Crystal record: Ag2SiSeTe2 (Cmc21)

The starting structure is a calculated one from the Alexandria database (agm004751294).

How was it computed?
Our DFT code relaxed the cell in HSE06, with our DFT code's soft PAW datasets, plane waves to 420 eV, Gaussian smearing of 0.02 eV. A copy was also relaxed with r2SCAN (our DFT code) and the machine-learned potential MACE-MPA-0.

Computing times, on virtual CPUs of a shared AMD EPYC server
Method | k-points | One run
HSE06 (our DFT code) | 4×4×4 | 1.7 min on 6 CPUs
HSE06 (VASP) | 3×3×3 | not given
r2SCAN (our DFT code) | 4×4×4 | 91 s on 2 CPUs
r2SCAN+D4 (VASP) | 4×4×4 | not given
HISS (our DFT code) | 3×3×3 | 2.2 min on 2 CPUs
MACE-MPA-0 | n/a | under 1 s on 1 CPU
One run is the wall time to compute the 12-atom cell from scratch, at fixed geometry with those k-points, plus any analysis of its bands, orbitals and charges, which differs between methods. Semilocal runs correct the energies, forces and stresses of HSE06 (VASP) and HISS (our DFT code) for a coarse k-mesh, and a single run's time leaves them out.

Spin-orbit coupling is left out of the properties listed below, though the crystal holds Te.

What does the calculation predict?
Property | HSE06 | r2SCAN | MACE-MPA-0
Band gap (eV) | 1.14 | 0.64 | n/a
Formation energy (eV/atom) | −0.211 | −0.155 | −0.150
Volume per atom (Å³) | 28.62 | 28.42 | 29.56
Bulk modulus (GPa) | n/a | n/a | 37
Harmonic-mean electron mass (m_e) | n/a | 0.128 | n/a
Harmonic-mean hole mass (m_e) | n/a | 0.59 | n/a

In HSE06 the gap is indirect. Local-orbital LDA in the program CP2K disagrees on the band gap, giving 0.20 eV. LDA in the program VASP disagrees on the band gap, giving 0.21 eV.

What is known of its stability?
At 0 K, PBEsol in our DFT code finds no imaginary vibration at the zone centre.

Where are the atoms?
data_Ag2SiSeTe2
_symmetry_space_group_name_H-M 'Cmc21'
_symmetry_Int_Tables_number 36
_cell_length_a 13.212
_cell_length_b 7.555
_cell_length_c 6.881
_cell_angle_alpha 90
_cell_angle_beta 90
_cell_angle_gamma 90
loop_
_atom_site_label
_atom_site_fract_x
_atom_site_fract_y
_atom_site_fract_z
Si1 0 0.6444 0.4881
Se1 0 0.3622 0.3431
Ag1 0.1499 0.1583 0.4977
Te1 0.3435 0.3015 0.3974